Relaxed structures: ScTi4Ir5

Films of ScTi4Ir5 were cut with (110) or (101) faces. Each has the bulk's composition, and bare surfaces. Indices refer to the conventional cell of the ordered crystal (P4/mmm). On the tetragonal axes of the simpler crystal in which Sc and Ti aren't told apart, (110) is of the type {110} and (101) is of the type {501}. The in-plane lattice was held at the bulk's, and all atoms relaxed.

ScTi4Ir5 (P4/mmm), relaxed in PBEsol:
{"group": "P4/mmm", "cell": {"a": 2.946, "c": 17.226}, "sites": [["Ir", "1d", 0.5, 0.5, 0.5], ["Ir", "2h", 0.5, 0.5, 0.1108], ["Ir", "2h", 0.5, 0.5, 0.3019], ["Sc", "1a", 0, 0, 0], ["Ti", "2g", 0, 0, 0.203], ["Ti", "2g", 0, 0, 0.4008]]}

The (110) surface of ScTi4Ir5 (P4/mmm), 8.3 Å film, relaxed in r2SCAN:
40
Lattice="17.3042 0 0 0 4.1971 0 0 0 19.2579" pbc="T T F"
Sc 0 2.099 6.243
Ti 3.578 2.099 6.306
Ti 6.962 2.099 6.25
Ti 10.342 2.099 6.25
Ti 13.726 2.099 6.306
Ir 2.059 0 6.614
Ir 5.359 0 6.6
Ir 8.652 0 6.581
Ir 11.946 0 6.6
Ir 15.245 0 6.614
Sc 0 0 8.539
Ti 3.622 0 8.529
Ti 6.993 0 8.504
Ti 10.312 0 8.504
Ti 13.682 0 8.529
Ir 2.083 2.099 8.586
Ir 5.4 2.099 8.571
Ir 8.652 2.099 8.567
Ir 11.904 2.099 8.571
Ir 15.221 2.099 8.586
Ir 2.083 0 10.672
Ir 5.4 0 10.687
Ir 8.652 0 10.691
Ir 11.904 0 10.687
Ir 15.221 0 10.672
Sc 0 2.099 10.719
Ti 3.622 2.099 10.729
Ti 13.682 2.099 10.729
Ti 6.993 2.099 10.754
Ti 10.312 2.099 10.754
Ir 2.059 2.099 12.644
Ir 15.245 2.099 12.644
Ir 5.359 2.099 12.658
Ir 8.652 2.099 12.677
Ir 11.946 2.099 12.658
Sc 0 0 13.015
Ti 3.578 0 12.952
Ti 6.962 0 13.008
Ti 10.342 0 13.008
Ti 13.726 0 12.952

The (110) surface of ScTi4Ir5 (P4/mmm), 8.3 Å film, relaxed in PBEsol:
40
Lattice="17.2258 0 0 0 4.166 0 0 0 19.2579" pbc="T T F"
Sc 0 2.083 6.255
Ti 3.556 2.083 6.337
Ti 6.928 2.083 6.287
Ti 10.298 2.083 6.287
Ti 13.67 2.083 6.337
Ir 2.026 0 6.631
Ir 5.321 0 6.628
Ir 8.613 0 6.612
Ir 11.905 0 6.628
Ir 15.2 0 6.631
Sc 0 0 8.542
Ti 3.587 0 8.542
Ti 6.952 0 8.524
Ti 10.274 0 8.524
Ti 13.639 0 8.542
Ir 2.037 2.083 8.591
Ir 5.345 2.083 8.58
Ir 8.613 2.083 8.575
Ir 11.881 2.083 8.58
Ir 15.188 2.083 8.591
Ir 2.037 0 10.667
Ir 5.345 0 10.678
Ir 8.613 0 10.683
Ir 11.881 0 10.678
Ir 15.188 0 10.667
Sc 0 2.083 10.716
Ti 3.587 2.083 10.715
Ti 6.952 2.083 10.734
Ti 10.274 2.083 10.734
Ti 13.639 2.083 10.715
Ir 2.026 2.083 12.627
Ir 5.321 2.083 12.63
Ir 8.613 2.083 12.646
Ir 11.905 2.083 12.63
Ir 15.2 2.083 12.627
Ti 3.556 0 12.921
Ti 13.67 0 12.921
Sc 0 0 13.003
Ti 6.928 0 12.971
Ti 10.298 0 12.971

The (101) surface of ScTi4Ir5 (P4/mmm), 8.7 Å film, relaxed in r2SCAN:
30
Lattice="17.5569 0 0 0 2.9678 0 0 0 21.1457" pbc="T T F"
Ti 10.13 0 6.539
Ir 1.657 1.484 6.592
Ir 4.84 1.484 7.304
Ti 13.523 0 7.365
Sc 17.166 0 7.418
Ir 8.57 1.484 7.818
Ti 2.924 0 8.138
Ir 11.5 1.484 8.141
Ti 6.431 0 8.575
Ir 15.164 1.484 8.69
Ir 1.055 1.484 9.397
Ti 9.749 0 9.621
Ti 13.195 0 9.952
Ir 4.278 1.484 10.014
Sc 16.552 0 10.573
Ir 7.773 1.484 10.573
Ir 11.268 1.484 11.132
Ti 2.352 0 11.194
Ti 5.798 0 11.525
Ir 14.492 1.484 11.748
Ir 0.382 1.484 12.455
Ti 9.116 0 12.57
Ti 12.622 0 13.008
Ir 4.047 1.484 13.005
Ir 6.976 1.484 13.327
Sc 15.938 0 13.728
Ti 2.023 0 13.781
Ir 10.706 1.484 13.841
Ti 5.417 0 14.607
Ir 13.889 1.484 14.554

The (101) surface of ScTi4Ir5 (P4/mmm), 8.7 Å film, relaxed in PBEsol:
30
Lattice="17.4759 0 0 0 2.9458 0 0 0 21.1457" pbc="T T F"
Ti 10.11 0 6.575
Ir 1.654 1.473 6.624
Ir 4.794 1.473 7.304
Ti 13.462 0 7.361
Sc 17.08 0 7.442
Ir 8.525 1.473 7.823
Ti 2.902 0 8.17
Ir 11.463 1.473 8.191
Ti 6.392 0 8.57
Ir 15.068 1.473 8.711
Ir 1.035 1.473 9.405
Ti 9.691 0 9.624
Ti 13.117 0 9.967
Ir 4.312 1.473 9.995
Sc 16.475 0 10.573
Ir 7.737 1.473 10.573
Ti 2.358 0 11.178
Ir 11.163 1.473 11.151
Ti 5.784 0 11.522
Ir 14.44 1.473 11.741
Ir 0.407 1.473 12.435
Ti 9.082 0 12.576
Ti 12.573 0 12.976
Ir 4.011 1.473 12.955
Ir 6.95 1.473 13.322
Sc 15.87 0 13.704
Ti 2.013 0 13.785
Ir 10.68 1.473 13.842
Ir 13.821 1.473 14.522
Ti 5.365 0 14.571
